Relaxed structures: Cd3SSe2

In Cd3SSe2, one S atom in 4 was replaced by P or Sb. All runs used one cell of 24 atoms, in which the atoms and the lattice relaxed.

Cd3SSe2 (P-3m1), relaxed in r2SCAN (VASP):
{"group": "P-3m1", "cell": {"a": 3.97, "c": 9.726}, "sites": [["Cd", "1b", 0, 0, 0.5], ["Cd", "2d", "1/3", "2/3", 0.1585], ["S", "1a", 0, 0, 0], ["Se", "2d", "1/3", "2/3", 0.6709]]}

Cd3SSe2 (P-3m1), relaxed in LDA (CP2K):
{"group": "P-3m1", "cell": {"a": 3.905, "c": 9.577}, "sites": [["Cd", "1b", 0, 0, 0.5], ["Cd", "2d", "1/3", "2/3", 0.8415], ["S", "1a", 0, 0, 0], ["Se", "2d", "1/3", "2/3", 0.3293]]}

P substituting for S in Cd3SSe2 (P-3m1), 1 in 4, relaxed in r2SCAN (VASP):
{"group": "P-3m1", "cell": {"a": 7.932, "c": 9.749}, "sites": [["Cd", "1b", 0, 0, 0.5], ["Cd", "2d", "1/3", "2/3", 0.1562], ["Cd", "3f", 0, 0.5, 0.5], ["Cd", "6i", 0.1643, 0.3286, 0.8449], ["P", "1a", 0, 0, 0], ["S", "3e", 0, 0.5, 0], ["Se", "2d", "1/3", "2/3", 0.6814], ["Se", "6i", 0.1688, 0.3375, 0.3335]]}

P substituting for S in Cd3SSe2 (P-3m1), 1 in 4, relaxed in LDA (CP2K):
{"group": "P-3m1", "cell": {"a": 7.806, "c": 9.577}, "sites": [["Cd", "1b", 0, 0, 0.5], ["Cd", "2d", "1/3", "2/3", 0.1563], ["Cd", "3f", 0, 0.5, 0.5], ["Cd", "6i", 0.1646, 0.3292, 0.8443], ["P", "1a", 0, 0, 0], ["S", "3e", 0, 0.5, 0], ["Se", "2d", "1/3", "2/3", 0.681], ["Se", "6i", 0.1687, 0.3373, 0.3333]]}

Sb substituting for S in Cd3SSe2 (P-3m1), 1 in 4, relaxed in r2SCAN (VASP):
{"group": "P-3m1", "cell": {"a": 8.011, "c": 9.848}, "sites": [["Cd", "1b", 0, 0, 0.5], ["Cd", "2d", "1/3", "2/3", 0.1568], ["Cd", "3f", 0, 0.5, 0.5], ["Cd", "6i", 0.1726, 0.3451, 0.8361], ["S", "3e", 0, 0.5, 0], ["Sb", "1a", 0, 0, 0], ["Se", "2d", "1/3", "2/3", 0.6774], ["Se", "6i", 0.1698, 0.3396, 0.336]]}

Sb substituting for S in Cd3SSe2 (P-3m1), 1 in 4, relaxed in LDA (CP2K):
{"group": "P-3m1", "cell": {"a": 7.88, "c": 9.663}, "sites": [["Cd", "1b", 0, 0, 0.5], ["Cd", "2d", "1/3", "2/3", 0.1565], ["Cd", "3f", 0, 0.5, 0.5], ["Cd", "6i", 0.1729, 0.3457, 0.8352], ["S", "3e", 0, 0.5, 0], ["Sb", "1a", 0, 0, 0], ["Se", "2d", "1/3", "2/3", 0.6741], ["Se", "6i", 0.1693, 0.3386, 0.3346]]}
